Computed properties of ZnV2O4 (I41/amd)

The starting structure is Materials Project mp-18879.

Structure relaxed by PBE in the program Quantum ESPRESSO.

Computing times, on virtual CPUs of a shared server
Method | k-points | One run
PBE (Quantum ESPRESSO) | 7×7×7 | 4 min on 16 CPUs
One run is the wall time to compute the 14-atom cell from scratch, at fixed geometry with those k-points, plus any analysis of its bands, orbitals and charges, which differs between methods.

The density of states is a broadened average over interpolated bands, and can be 20% or more from the value at the Fermi level itself. PBE often misses the gap of magnetic compounds like this one. Bulk ZnV2O4 was computed with one antiparallel order, which can lower its symmetry. At its relaxed geometry under PBE, the parallel order ends about 45 meV per magnetic atom higher, and no other order was tried.

{"space_group": "I41/amd (No. 141, origin choice 1)", "abc_angstrom": [5.913, 5.913, 8.535], "angles": [90, 90, 90], "sites": [["O", "16h", 0.2311, 0, 0.1142], ["V", "8c", 0, 0.25, 0.125], ["Zn", "4b", 0, 0, 0.5]]}

The machine-learned potential PET-OMat-S relaxes the crystal into a higher symmetry, or very nearly so.

Property | PBE
Formation energy (eV/atom) | −2.042
Volume per atom (Å³) | 10.66
Density of states within 0.4 eV of E_F (states/eV per atom) | 0.63

It has no band gap in PBE, and the states at the Fermi level are mainly V d.

The measured lattice constant a is 5.9526 Å at 2 K (Reehuis et al., 2003), while PBE gives 5.913 Å. The measured lattice constant c is 8.3744 Å at 2 K (Reehuis et al., 2003), while PBE gives 8.535 Å. The measured volume per atom is 10.6 Å³ at 2 K (Reehuis et al., 2003), while PBE gives 10.66 Å³. The measured ordered moment of V is 0.65 μB at 2 K (Reehuis et al., 2003; it includes the orbital moment), while PBE gives 1.34 μB.